Relaxed structures: RhNi2Zn3

In RhNi2Zn3, every Ni atom was replaced by Cu, Pt or Au. Each began in the structure of RhNi2Zn3, and the atoms and the lattice relaxed within its symmetry.

RhNi2Zn3 (P4/mmm), relaxed in r2SCAN+rVV10:
{"group": "P4/mmm", "cell": {"a": 2.914, "c": 8.491}, "sites": [["Ni", "2g", 0, 0, 0.3409], ["Rh", "1a", 0, 0, 0], ["Zn", "1d", 0.5, 0.5, 0.5], ["Zn", "2h", 0.5, 0.5, 0.1776]]}

RhCu2Zn3 (P4/mmm), relaxed in PBEsol:
{"group": "P4/mmm", "cell": {"a": 2.918, "c": 8.884}, "sites": [["Cu", "2g", 0, 0, 0.3351], ["Rh", "1a", 0, 0, 0], ["Zn", "1d", 0.5, 0.5, 0.5], ["Zn", "2h", 0.5, 0.5, 0.1714]]}

RhCu2Zn3 (P4/mmm), relaxed in r2SCAN+rVV10:
{"group": "P4/mmm", "cell": {"a": 2.924, "c": 8.839}, "sites": [["Cu", "2g", 0, 0, 0.3354], ["Rh", "1a", 0, 0, 0], ["Zn", "1d", 0.5, 0.5, 0.5], ["Zn", "2h", 0.5, 0.5, 0.1717]]}

RhPt2Zn3 (P4/mmm), relaxed in r2SCAN+rVV10:
{"group": "P4/mmm", "cell": {"a": 3.017, "c": 8.983}, "sites": [["Pt", "2g", 0, 0, 0.3313], ["Rh", "1a", 0, 0, 0], ["Zn", "1d", 0.5, 0.5, 0.5], ["Zn", "2h", 0.5, 0.5, 0.1586]]}

RhAu2Zn3 (P4/mmm), relaxed in r2SCAN+rVV10:
{"group": "P4/mmm", "cell": {"a": 3.017, "c": 9.63}, "sites": [["Au", "2g", 0, 0, 0.3237], ["Rh", "1a", 0, 0, 0], ["Zn", "1d", 0.5, 0.5, 0.5], ["Zn", "2h", 0.5, 0.5, 0.1488]]}

RhAu2Zn3 (P4/mmm), held on the lattice of RhNi2Zn3, relaxed in r2SCAN:
{"group": "P4/mmm", "cell": {"a": 2.925, "c": 8.521}, "sites": [["Au", "2g", 0, 0, 0.3282], ["Rh", "1a", 0, 0, 0], ["Zn", "1d", 0.5, 0.5, 0.5], ["Zn", "2h", 0.5, 0.5, 0.1551]]}

RhAu2Zn3 (P4/mmm), held on the lattice of RhNi2Zn3, relaxed in PBEsol:
{"group": "P4/mmm", "cell": {"a": 2.919, "c": 8.478}, "sites": [["Au", "2g", 0, 0, 0.3283], ["Rh", "1a", 0, 0, 0], ["Zn", "1d", 0.5, 0.5, 0.5], ["Zn", "2h", 0.5, 0.5, 0.1556]]}

RhAu2Zn3 (P4/mmm), held on the lattice of RhNi2Zn3, relaxed in r2SCAN+rVV10:
{"group": "P4/mmm", "cell": {"a": 2.914, "c": 8.491}, "sites": [["Au", "2g", 0, 0, 0.3283], ["Rh", "1a", 0, 0, 0], ["Zn", "1d", 0.5, 0.5, 0.5], ["Zn", "2h", 0.5, 0.5, 0.1553]]}
